Relaxed structures: MoS2

In MoS2 at 1.5 GPa, every S atom was replaced by Se or Te. Each began in the structure of MoS2, and the atoms and the lattice relaxed at 1.5 GPa within its symmetry.

MoS2 (Pa-3), at 1.5 GPa, spin-polarized, relaxed in rev-vdW-DF2 (VASP):
{"group": "Pa-3", "cell": {"a": 5.896}, "sites": [["Mo", "4a", 0, 0, 0], ["S", "8c", 0.1368, 0.6368, 0.8632]]}

MoSe2 (Pa-3), at 1.5 GPa, spin-polarized, relaxed in rev-vdW-DF2 (VASP):
{"group": "Pa-3", "cell": {"a": 6.225}, "sites": [["Mo", "4a", 0, 0, 0], ["Se", "8c", 0.1311, 0.6311, 0.8689]]}

MoTe2 (Pa-3), at 1.5 GPa, spin-polarized, relaxed in rev-vdW-DF2 (VASP):
{"group": "Pa-3", "cell": {"a": 6.689}, "sites": [["Mo", "4a", 0, 0, 0], ["Te", "8c", 0.131, 0.631, 0.869]]}
